Relaxed structures: FeCoPdNi

In FeCoPdNi, every Ni atom was replaced by Mn, Cu, Ru or Au. Each began in the structure of FeCoPdNi, and the atoms and the lattice relaxed within its symmetry.

FeCoPdMn (Pmmm), spin-polarized, relaxed in PBEsol (VASP):
{"group": "Pmmm", "cell": {"a": 3.082, "b": 4.023, "c": 4.085}, "sites": [["Co", "1f", 0.5, 0.5, 0], ["Fe", "1a", 0, 0, 0], ["Mn", "1g", 0, 0.5, 0.5], ["Pd", "1d", 0.5, 0, 0.5]]}

FeCoPdCu (Pmmm), spin-polarized, relaxed in PBEsol (VASP):
{"group": "Pmmm", "cell": {"a": 3.486, "b": 3.636, "c": 3.812}, "sites": [["Co", "1f", 0.5, 0.5, 0], ["Cu", "1g", 0, 0.5, 0.5], ["Fe", "1a", 0, 0, 0], ["Pd", "1d", 0.5, 0, 0.5]]}

FeCoPdAu (Pmmm), spin-polarized, unstable to distortion according to a learned potential, relaxed in PBEsol (VASP):
{"group": "Pmmm", "cell": {"a": 3.733, "b": 3.797, "c": 3.812}, "sites": [["Au", "1g", 0, 0.5, 0.5], ["Co", "1d", 0.5, 0, 0.5], ["Fe", "1a", 0, 0, 0], ["Pd", "1f", 0.5, 0.5, 0]]}

FeCoPdRu (Pmmm), held on the lattice of FeCoPdNi, spin-polarized, relaxed in PBEsol (VASP):
{"group": "Pmmm", "cell": {"a": 3.561, "b": 3.581, "c": 3.693}, "sites": [["Co", "1f", 0.5, 0.5, 0], ["Fe", "1a", 0, 0, 0], ["Pd", "1g", 0, 0.5, 0.5], ["Ru", "1d", 0.5, 0, 0.5]]}
